Relaxed structures: ScAuZnAl

The outermost plane of Zn on both faces of a (110) film of ScAuZnAl was replaced by Li, Cd or Hg. The film has 16 atoms in its cell. They relaxed, at the in-plane lattice that an earlier step gave it.

A (110) film of ScAuZnAl, about 9 Å thick, relaxed in PBEsol:
16
Lattice="6.4231 0 0 0 4.5418 0 0 0 19.8133" pbc="T T F"
Zn 1.388 0 6.023
Sc 3.116 2.271 6.481
Al 0.056 2.271 6.554
Au 4.777 0 6.655
Sc 0.137 0 8.692
Zn 4.846 2.271 8.739
Al 3.224 0 8.777
Au 1.725 2.271 8.888
Au 4.937 0 10.925
Al 0.013 2.271 11.037
Zn 1.634 0 11.074
Sc 3.349 2.271 11.121
Au 1.565 2.271 13.158
Al 3.268 0 13.259
Sc 6.328 0 13.332
Zn 4.6 2.271 13.791

A (110) film of ScAuZnAl, about 9 Å thick, with Li for the outermost Zn, relaxed in PBEsol:
16
Lattice="6.4231 0 0 0 4.5418 0 0 0 20.7684" pbc="T T F"
Li 0.82 0 5.787
Sc 3.208 2.271 7.039
Au 4.826 0 7.075
Al 6.407 2.271 7.103
Sc 0.278 0 9.08
Al 3.349 0 9.239
Zn 4.943 2.271 9.316
Au 1.862 2.271 9.428
Au 5.073 0 11.34
Zn 1.731 0 11.452
Al 0.137 2.271 11.529
Sc 3.489 2.271 11.689
Al 3.196 0 13.665
Sc 6.42 0 13.729
Au 1.614 2.271 13.694
Li 4.032 2.271 14.981

A (110) film of ScAuZnAl, about 9 Å thick, with Cd for the outermost Zn, relaxed in PBEsol:
16
Lattice="6.4231 0 0 0 4.5418 0 0 0 20.7684" pbc="T T F"
Cd 1.378 0 6.173
Sc 3.168 2.271 6.98
Au 4.785 0 7.123
Al 6.42 2.271 7.06
Sc 0.136 0 9.164
Al 3.237 0 9.258
Au 1.722 2.271 9.339
Zn 4.847 2.271 9.259
Au 4.933 0 11.429
Zn 1.636 0 11.51
Al 0.025 2.271 11.51
Sc 3.347 2.271 11.605
Au 1.573 2.271 13.645
Al 3.208 0 13.709
Sc 6.38 0 13.788
Cd 4.59 2.271 14.595

A (110) film of ScAuZnAl, about 9 Å thick, with Hg for the outermost Zn, relaxed in PBEsol:
16
Lattice="6.4231 0 0 0 4.5418 0 0 0 20.7684" pbc="T T F"
Hg 1.428 0 6.215
Sc 3.142 2.271 6.945
Al 6.411 2.271 7.035
Au 4.778 0 7.156
Sc 0.141 0 9.168
Zn 4.833 2.271 9.232
Al 3.234 0 9.285
Au 1.726 2.271 9.327
Au 4.937 0 11.441
Zn 1.621 0 11.536
Al 0.023 2.271 11.484
Sc 3.353 2.271 11.6
Au 1.566 2.271 13.613
Al 3.199 0 13.733
Sc 6.353 0 13.823
Hg 4.64 2.271 14.554
